Monoclinic YCuS2 from first principles

The starting structure is a calculated one from the Alexandria database (agm002181610).

How was it computed?
Structure relaxed by r2SCAN in our DFT code. Also run on that structure: G0W0@r2SCAN (VASP).

Computing times, on virtual CPUs of a shared AMD EPYC server
Method | k-points | One run
r2SCAN (our DFT code) | 4×7×4 | 34 s on 1 CPU
r2SCAN+D3(BJ) (our DFT code) | 4×7×4 | 18 s on 1 CPU
HSE06 (VASP) | 2×4×2 | not given
M05 (VASP) | 2×4×2 | not given
G0W0@r2SCAN (VASP) | 2×4×2 | not given
One run is the wall time to compute the 8-atom cell from scratch, at fixed geometry with those k-points, plus any analysis of its bands, orbitals and charges, which differs between methods.

The G0W0@r2SCAN gap is rough, as its basis and k-mesh aren't fully converged. The formation energy's elemental references include the S8 molecule. For the thermal conductivity, force constants were fitted to randomly displaced supercells, with k-meshes of their own, for the phonons' Boltzmann equation with three-phonon, four-phonon and isotope scattering. The crystal is perfect, ordered and at its 0 K volume, and conduction and scattering by electrons are left out. With r2SCAN or PBEsol, half of about 90 measured crystals came within a fifth and nine in ten within a factor of 2, not counting the softest and most anharmonic, for which no value is given. Heat that tunnels between modes is added, by Wigner's formula. Where vibrations are sensitive to thermal motion, as here, PBEsol has typically come out a sixth too low. A learned potential lacks long-range dipole forces, and is typically 10 to 25% from DFT.

Where are the atoms?
data_YCuS2
_symmetry_space_group_name_H-M 'P2/m'
_symmetry_Int_Tables_number 10
_cell_length_a 6.159
_cell_length_b 3.905
_cell_length_c 6.793
_cell_angle_alpha 90
_cell_angle_beta 90.41
_cell_angle_gamma 90
loop_
_atom_site_label
_atom_site_fract_x
_atom_site_fract_y
_atom_site_fract_z
S1 0.2503 0 0.6643
S2 0.2521 0.5 0.1718
Cu1 0.375 0 0.3271
Y1 0 0 0
Y2 0 0.5 0.5

What does the calculation predict?
Band gap (eV): r2SCAN gives 1.39, G0W0@r2SCAN gives 1.92
Formation energy (eV/atom): r2SCAN gives −1.626
Volume per atom (Å³): r2SCAN gives 20.42
Mean lattice thermal conductivity at 300 K (W/(m K)): r2SCAN gives 2.55

In r2SCAN the gap is indirect; the valence edge is mainly S p and Cu d; the conduction edge is mainly Y d. M05 typically makes a semiconductor's gap 0.8 eV too wide. The hybrid M05 in the program VASP disagrees on the band gap, giving 3.00 eV. PBEsol in our DFT code disagrees on the band gap, giving 0.88 eV. BLYP in the program VASP has no result, as its relaxation didn't settle in 14 steps.

What has been measured?
A sample of this composition has been made, with a cell that fits Pnma (Lauxmann-Melchinger, 2006).

What is known of its stability?
At 0 K, r2SCAN finds no imaginary vibration at the zone centre.